Relaxed structures: Mg7Se5Te2

A uniaxial stress strained Mg7Se5Te2 along [11-20]. Positive strain is tensile. Indices refer to the conventional cell of the ordered crystal (R3m). The atoms and the rest of the lattice relaxed, so that the only stress is the imposed one.

Mg7Se5Te2 (R3m), -1% uniaxial strain along [11-20], relaxed in r2SCAN (VASP):
{"group": "Cm", "cell": {"a": 7.483, "b": 4.258, "c": 24.801, "beta": 95.38}, "sites": [["Mg", "2a", 0.0014, 0, 0.0033], ["Mg", "2a", 0.07, 0.5, 0.7082], ["Mg", "2a", 0.1458, 0, 0.4352], ["Mg", "2a", 0.2138, 0.5, 0.14], ["Mg", "2a", 0.2897, 0, 0.8668], ["Mg", "2a", 0.3576, 0.5, 0.5717], ["Mg", "2a", 0.4262, 0, 0.2766], ["Se", "2a", 0.0352, 0, 0.1075], ["Se", "2a", 0.179, 0, 0.5392], ["Se", "2a", 0.2476, 0.5, 0.2442], ["Se", "2a", 0.3228, 0, 0.9709], ["Se", "2a", 0.3914, 0.5, 0.6758], ["Te", "2a", 0.1066, 0.5, 0.8211], ["Te", "2a", 0.4628, 0, 0.3895]]}

Mg7Se5Te2 (R3m), -1% uniaxial strain along [11-20], relaxed in PBEsol (VASP):
{"group": "Cm", "cell": {"a": 7.474, "b": 4.252, "c": 24.767, "beta": 95.37}, "sites": [["Mg", "2a", 0.0014, 0, 0.0033], ["Mg", "2a", 0.07, 0.5, 0.7082], ["Mg", "2a", 0.1458, 0, 0.4352], ["Mg", "2a", 0.2139, 0.5, 0.14], ["Mg", "2a", 0.2897, 0, 0.8668], ["Mg", "2a", 0.3577, 0.5, 0.5717], ["Mg", "2a", 0.4262, 0, 0.2765], ["Se", "2a", 0.0352, 0, 0.1076], ["Se", "2a", 0.179, 0, 0.5394], ["Se", "2a", 0.2476, 0.5, 0.2443], ["Se", "2a", 0.3228, 0, 0.971], ["Se", "2a", 0.3915, 0.5, 0.6759], ["Te", "2a", 0.1065, 0.5, 0.8209], ["Te", "2a", 0.4626, 0, 0.3892]]}

Mg7Se5Te2 (R3m), +1% uniaxial strain along [11-20], relaxed in r2SCAN (VASP):
{"group": "Cm", "cell": {"a": 7.416, "b": 4.344, "c": 24.732, "beta": 96.15}, "sites": [["Mg", "2a", 0.0753, 0.5, 0.7237], ["Mg", "2a", 0.1432, 0, 0.4286], ["Mg", "2a", 0.2118, 0.5, 0.1334], ["Mg", "2a", 0.2873, 0, 0.8602], ["Mg", "2a", 0.3558, 0.5, 0.5651], ["Mg", "2a", 0.4313, 0, 0.292], ["Mg", "2a", 0.4993, 0.5, 0.9969], ["Se", "2a", 0.1075, 0, 0.3239], ["Se", "2a", 0.1755, 0.5, 0.0289], ["Se", "2a", 0.2515, 0, 0.7556], ["Se", "2a", 0.3194, 0.5, 0.4605], ["Se", "2a", 0.4635, 0.5, 0.8923], ["Te", "2a", 0.0363, 0.5, 0.6103], ["Te", "2a", 0.3923, 0, 0.1786]]}

Mg7Se5Te2 (R3m), +1% uniaxial strain along [11-20], relaxed in PBEsol (VASP):
{"group": "Cm", "cell": {"a": 7.404, "b": 4.338, "c": 24.692, "beta": 96.17}, "sites": [["Mg", "2a", 0.0007, 0, 0.0031], ["Mg", "2a", 0.0686, 0.5, 0.7079], ["Mg", "2a", 0.1442, 0, 0.4349], ["Mg", "2a", 0.2127, 0.5, 0.1397], ["Mg", "2a", 0.2881, 0, 0.8666], ["Mg", "2a", 0.3568, 0.5, 0.5714], ["Mg", "2a", 0.4246, 0, 0.2762], ["Se", "2a", 0.0366, 0, 0.1078], ["Se", "2a", 0.1807, 0, 0.5396], ["Se", "2a", 0.2486, 0.5, 0.2445], ["Se", "2a", 0.3246, 0, 0.9713], ["Se", "2a", 0.3926, 0.5, 0.6762], ["Te", "2a", 0.1075, 0.5, 0.8212], ["Te", "2a", 0.4636, 0, 0.3895]]}

Mg7Se5Te2 (R3m), +2% uniaxial strain along [11-20], relaxed in r2SCAN (VASP):
{"group": "Cm", "cell": {"a": 7.381, "b": 4.387, "c": 24.697, "beta": 96.56}, "sites": [["Mg", "2a", 0.0004, 0, 0.003], ["Mg", "2a", 0.0681, 0.5, 0.7078], ["Mg", "2a", 0.1434, 0, 0.4348], ["Mg", "2a", 0.2121, 0.5, 0.1396], ["Mg", "2a", 0.2875, 0, 0.8664], ["Mg", "2a", 0.3563, 0.5, 0.5713], ["Mg", "2a", 0.424, 0, 0.2761], ["Se", "2a", 0.0371, 0, 0.1078], ["Se", "2a", 0.1813, 0, 0.5396], ["Se", "2a", 0.249, 0.5, 0.2445], ["Se", "2a", 0.3254, 0, 0.9713], ["Se", "2a", 0.3931, 0.5, 0.6762], ["Te", "2a", 0.1083, 0.5, 0.8215], ["Te", "2a", 0.4642, 0, 0.3899]]}

Mg7Se5Te2 (R3m), +2% uniaxial strain along [11-20], relaxed in PBEsol (VASP):
{"group": "Cm", "cell": {"a": 7.367, "b": 4.381, "c": 24.655, "beta": 96.6}, "sites": [["Mg", "2a", 0.0762, 0.5, 0.724], ["Mg", "2a", 0.1437, 0, 0.4287], ["Mg", "2a", 0.2127, 0.5, 0.1335], ["Mg", "2a", 0.288, 0, 0.8604], ["Mg", "2a", 0.3566, 0.5, 0.5652], ["Mg", "2a", 0.4321, 0, 0.2923], ["Mg", "2a", 0.4997, 0.5, 0.997], ["Se", "2a", 0.1068, 0, 0.3237], ["Se", "2a", 0.1744, 0.5, 0.0285], ["Se", "2a", 0.2509, 0, 0.7554], ["Se", "2a", 0.3184, 0.5, 0.4602], ["Se", "2a", 0.4627, 0.5, 0.892], ["Te", "2a", 0.0359, 0.5, 0.6104], ["Te", "2a", 0.3919, 0, 0.1787]]}

Mg7Se5Te2 (R3m), +2% uniaxial strain along [11-20], other dimensions held, relaxed in r2SCAN (VASP):
{"group": "Cm", "cell": {"a": 7.45, "b": 4.387, "c": 24.766, "beta": 95.75}, "sites": [["Mg", "2a", 0.0768, 0.5, 0.7238], ["Mg", "2a", 0.1436, 0, 0.4287], ["Mg", "2a", 0.212, 0.5, 0.1337], ["Mg", "2a", 0.288, 0, 0.8603], ["Mg", "2a", 0.3561, 0.5, 0.5652], ["Mg", "2a", 0.4325, 0, 0.2921], ["Mg", "2a", 0.4994, 0.5, 0.997], ["Se", "2a", 0.1076, 0, 0.3238], ["Se", "2a", 0.1745, 0.5, 0.0289], ["Se", "2a", 0.2519, 0, 0.7555], ["Se", "2a", 0.3187, 0.5, 0.4605], ["Se", "2a", 0.4632, 0.5, 0.8922], ["Te", "2a", 0.035, 0.5, 0.61], ["Te", "2a", 0.3908, 0, 0.1784]]}

Mg7Se5Te2 (R3m), +2% uniaxial strain along [11-20], other dimensions held, relaxed in PBEsol (VASP):
{"group": "Cm", "cell": {"a": 7.439, "b": 4.381, "c": 24.73, "beta": 95.75}, "sites": [["Mg", "2a", 0.077, 0.5, 0.7239], ["Mg", "2a", 0.1437, 0, 0.4287], ["Mg", "2a", 0.212, 0.5, 0.1336], ["Mg", "2a", 0.288, 0, 0.8604], ["Mg", "2a", 0.356, 0.5, 0.5652], ["Mg", "2a", 0.4329, 0, 0.2922], ["Mg", "2a", 0.4994, 0.5, 0.997], ["Se", "2a", 0.1077, 0, 0.3237], ["Se", "2a", 0.1743, 0.5, 0.0287], ["Se", "2a", 0.2518, 0, 0.7554], ["Se", "2a", 0.3185, 0.5, 0.4603], ["Se", "2a", 0.463, 0.5, 0.8921], ["Te", "2a", 0.0348, 0.5, 0.6102], ["Te", "2a", 0.3908, 0, 0.1786]]}
